Relaxed structures: InGa2P3

Films of InGa2P3 with (11-20) faces were cut to different thicknesses. Each has the bulk's composition, and bare surfaces. Indices refer to the conventional cell of the ordered crystal (P3m1). On the cubic axes of the simpler crystal in which Ga and In aren't told apart, (11-20) is of the type {110}. The in-plane lattice was held at the bulk's, and all atoms relaxed.

The (11-20) surface of InGa2P3 (P3m1), 3.9 Å film, relaxed in PBEsol (VASP):
12
Lattice="9.7067 0 0 0 6.8328 0 0 0 14.9726" pbc="T T F"
P 7.543 3.543 6.134
P 0.907 1.285 6.381
P 4.056 5.935 6.358
Ga 3.042 1 7.246
Ga 9.608 3.238 7.152
In 6.391 5.498 7.198
Ga 3.042 4.416 7.727
In 6.391 2.081 7.775
Ga 9.608 6.654 7.821
P 4.056 2.519 8.615
P 0.907 4.701 8.591
P 7.543 0.127 8.839

The (11-20) surface of InGa2P3 (P3m1), 5.9 Å film, relaxed in PBEsol (VASP):
18
Lattice="9.7067 0 0 0 6.8328 0 0 0 16.9451" pbc="T T F"
P 7.431 3.34 6.143
P 3.876 5.721 6.349
P 0.816 1.156 6.365
In 6.359 5.523 6.733
Ga 3.058 0.987 6.926
Ga 9.625 3.246 6.885
P 7.525 0.116 8.473
Ga 0.188 0.179 8.473
P 4.071 2.475 8.473
In 6.65 2.48 8.473
P 0.888 4.709 8.473
Ga 3.281 4.757 8.473
Ga 3.058 0.987 10.019
Ga 9.625 3.246 10.06
In 6.359 5.523 10.212
P 0.816 1.156 10.581
P 3.876 5.721 10.597
P 7.431 3.34 10.802

The (11-20) surface of InGa2P3 (P3m1), 7.9 Å film, relaxed in PBEsol (VASP):
24
Lattice="9.7067 0 0 0 6.8328 0 0 0 18.9177" pbc="T T F"
P 7.46 3.361 6.07
P 0.799 1.145 6.393
P 3.873 5.72 6.362
In 6.338 5.469 6.825
Ga 3.01 0.941 7.047
Ga 9.597 3.217 6.979
In 6.567 2.389 8.26
Ga 0.121 0.097 8.403
Ga 3.247 4.677 8.39
P 7.477 0.068 8.519
P 4.023 2.416 8.531
P 0.874 4.663 8.528
P 0.874 1.246 10.389
P 7.477 3.485 10.398
P 4.023 5.832 10.387
Ga 3.247 1.261 10.528
Ga 0.121 3.514 10.515
In 6.567 5.806 10.658
Ga 3.01 4.357 11.871
Ga 9.597 6.633 11.938
In 6.338 2.052 12.092
P 0.799 4.562 12.525
P 3.873 2.304 12.556
P 7.46 6.778 12.848
